Relaxed structures: BaTl2

Films of BaTl2 with (10-10) faces were cut to different thicknesses. Each has the bulk's composition, and bare surfaces. The in-plane lattice was held at the bulk's, and all atoms relaxed.

BaTl2 (P63/mmc), relaxed in PBEsol (GPAW):
{"group": "P6_3/mmc", "cell": {"a": 5.237, "c": 8.319}, "sites": [["Ba", "2b", 0, 0, 0.25], ["Tl", "4f", "1/3", "2/3", 0.0448]]}

The (10-10) surface of BaTl2 (P63/mmc), 4.5 Å film, relaxed in PBEsol (GPAW):
6
Lattice="5.2372 0 0 0 8.3197 0 0 0 16.0276" pbc="T T F"
Tl 0 0.644 6.717
Tl 0 3.516 6.717
Ba 2.619 6.24 6.98
Ba 2.619 2.08 9.048
Tl 0 4.804 9.311
Tl 0 7.675 9.311

The (10-10) surface of BaTl2 (P63/mmc), 9.1 Å film, relaxed in PBEsol (GPAW):
12
Lattice="5.2372 0 0 0 8.3197 0 0 0 20.5689" pbc="T T F"
Tl 0 0.497 6.313
Tl 0 3.663 6.313
Ba 2.619 6.24 7.772
Ba 2.619 2.08 8.167
Tl 0 4.417 9.429
Tl 0 8.062 9.429
Tl 2.619 0.257 11.14
Tl 2.619 3.902 11.14
Ba 0 6.24 12.402
Ba 0 2.08 12.796
Tl 2.619 4.657 14.256
Tl 2.619 7.823 14.256

The (10-10) surface of BaTl2 (P63/mmc), 13.6 Å film, relaxed in PBEsol (GPAW):
18
Lattice="5.2372 0 0 0 8.3197 0 0 0 25.1103" pbc="T T F"
Tl 0 0.453 6.362
Tl 0 3.707 6.362
Ba 2.619 6.24 7.666
Ba 2.619 2.08 8.112
Tl 0 4.568 9.445
Tl 0 7.912 9.445
Tl 2.619 0.25 11.018
Tl 2.619 3.91 11.018
Ba 0 2.08 12.485
Ba 0 6.24 12.625
Tl 2.619 4.41 14.092
Tl 2.619 8.07 14.092
Tl 0 0.408 15.665
Tl 0 3.752 15.665
Ba 2.619 6.24 16.999
Ba 2.619 2.08 17.444
Tl 0 4.613 18.749
Tl 0 7.867 18.749

The (10-10) surface of BaTl2 (P63/mmc), 18.2 Å film, relaxed in PBEsol (GPAW):
24
Lattice="5.2372 0 0 0 8.3197 0 0 0 29.6516" pbc="T T F"
Tl 0 0.457 6.349
Tl 0 3.703 6.349
Ba 2.619 6.24 7.643
Ba 2.619 2.08 8.15
Tl 0 4.551 9.428
Tl 0 7.928 9.428
Tl 2.619 0.218 11.04
Tl 2.619 3.942 11.04
Ba 0 2.08 12.464
Ba 0 6.24 12.563
Tl 2.619 4.556 14.108
Tl 2.619 7.924 14.108
Tl 0 0.396 15.544
Tl 0 3.764 15.544
Ba 2.619 2.08 17.088
Ba 2.619 6.24 17.187
Tl 0 4.378 18.611
Tl 0 8.102 18.611
Tl 2.619 0.391 20.224
Tl 2.619 3.768 20.224
Ba 0 6.24 21.501
Ba 0 2.08 22.009
Tl 2.619 4.617 23.303
Tl 2.619 7.863 23.303
